Relaxed structures: MoRu

Biaxial strain was applied to MoRu in the (0001) plane. Positive strain is tensile. The atoms and the rest of the lattice relaxed, so that the only stress is the imposed one.

MoRu (P-6m2), +1.2% biaxial strain in the (0001) plane, relaxed in PBEsol:
{"group": "P-6m2", "cell": {"a": 2.772, "c": 4.367}, "sites": [["Mo", "1b", 0, 0, 0.5], ["Ru", "1e", "2/3", "1/3", 0]]}

MoRu (P-6m2), +2.4% biaxial strain in the (0001) plane, relaxed in PBEsol:
{"group": "P-6m2", "cell": {"a": 2.805, "c": 4.332}, "sites": [["Mo", "1b", 0, 0, 0.5], ["Ru", "1e", "2/3", "1/3", 0]]}

MoRu (P-6m2), +2.4% biaxial strain in the (0001) plane, other dimensions held, relaxed in PBEsol:
{"group": "P-6m2", "cell": {"a": 2.805, "c": 4.402}, "sites": [["Mo", "1b", 0, 0, 0.5], ["Ru", "1e", "2/3", "1/3", 0]]}
